Relaxed structures: MoPd4

Biaxial strain was applied to MoPd4 in the (001) plane. Positive strain is tensile. The atoms and the rest of the lattice relaxed, so that the only stress is the imposed one.

MoPd4 (I4/m), relaxed in PBEsol (VASP):
{"group": "I4/m", "cell": {"a": 6.157, "c": 3.824}, "sites": [["Mo", "2a", 0, 0, 0], ["Pd", "8h", 0.102, 0.7049, 0.5]]}

MoPd4 (I4/m), +1% biaxial strain in the (001) plane, relaxed in r2SCAN (VASP):
{"group": "I4/m", "cell": {"a": 6.277, "c": 3.801}, "sites": [["Mo", "2a", 0, 0, 0], ["Pd", "8h", 0.1014, 0.7062, 0.5]]}

MoPd4 (I4/m), +1% biaxial strain in the (001) plane, relaxed in PBEsol (VASP):
{"group": "I4/m", "cell": {"a": 6.219, "c": 3.778}, "sites": [["Mo", "2a", 0, 0, 0], ["Pd", "8h", 0.1015, 0.7055, 0.5]]}

MoPd4 (I4/m), +2% biaxial strain in the (001) plane, relaxed in r2SCAN (VASP):
{"group": "I4/m", "cell": {"a": 6.339, "c": 3.753}, "sites": [["Mo", "2a", 0, 0, 0], ["Pd", "8h", 0.1006, 0.7069, 0.5]]}

MoPd4 (I4/m), +2% biaxial strain in the (001) plane, relaxed in PBEsol (VASP):
{"group": "I4/m", "cell": {"a": 6.28, "c": 3.732}, "sites": [["Mo", "2a", 0, 0, 0], ["Pd", "8h", 0.1009, 0.7061, 0.5]]}

MoPd4 (I4/m), +3% biaxial strain in the (001) plane, relaxed in r2SCAN (VASP):
{"group": "I4/m", "cell": {"a": 6.401, "c": 3.704}, "sites": [["Mo", "2a", 0, 0, 0], ["Pd", "8h", 0.0998, 0.7077, 0.5]]}

MoPd4 (I4/m), +3% biaxial strain in the (001) plane, relaxed in PBEsol (VASP):
{"group": "I4/m", "cell": {"a": 6.342, "c": 3.685}, "sites": [["Mo", "2a", 0, 0, 0], ["Pd", "8h", 0.1003, 0.7068, 0.5]]}

MoPd4 (I4/m), +3% biaxial strain in the (001) plane, other dimensions held, relaxed in r2SCAN (VASP):
{"group": "I4/m", "cell": {"a": 6.401, "c": 3.849}, "sites": [["Mo", "2a", 0, 0, 0], ["Pd", "8h", 0.1015, 0.7082, 0.5]]}

MoPd4 (I4/m), +3% biaxial strain in the (001) plane, other dimensions held, relaxed in PBEsol (VASP):
{"group": "I4/m", "cell": {"a": 6.342, "c": 3.824}, "sites": [["Mo", "2a", 0, 0, 0], ["Pd", "8h", 0.1016, 0.7073, 0.5]]}
